Relaxed structures: Y

In pure Y, every Y atom was replaced by Sc, La or Lu. Each began in the structure of Y, and the atoms and the lattice relaxed within its symmetry.

Y (P63/mmc), relaxed in optB88-vdW (CP2K):
{"group": "P6_3/mmc", "cell": {"a": 3.625, "c": 5.653}, "sites": [["Y", "2c", "1/3", "2/3", 0.25]]}

Sc (P63/mmc), relaxed in optB88-vdW (CP2K):
{"group": "P6_3/mmc", "cell": {"a": 3.296, "c": 5.127}, "sites": [["Sc", "2c", "1/3", "2/3", 0.25]]}

La (P63/mmc), relaxed in LDA (GPAW):
{"group": "P6_3/mmc", "cell": {"a": 3.577, "c": 5.919}, "sites": [["La", "2c", "1/3", "2/3", 0.25]]}

La (P63/mmc), relaxed in r2SCAN+rVV10 (VASP):
{"group": "P6_3/mmc", "cell": {"a": 3.791, "c": 5.962}, "sites": [["La", "2c", "1/3", "2/3", 0.25]]}

La (P63/mmc), relaxed in optB88-vdW (CP2K):
{"group": "P6_3/mmc", "cell": {"a": 3.802, "c": 6.206}, "sites": [["La", "2c", "1/3", "2/3", 0.25]]}
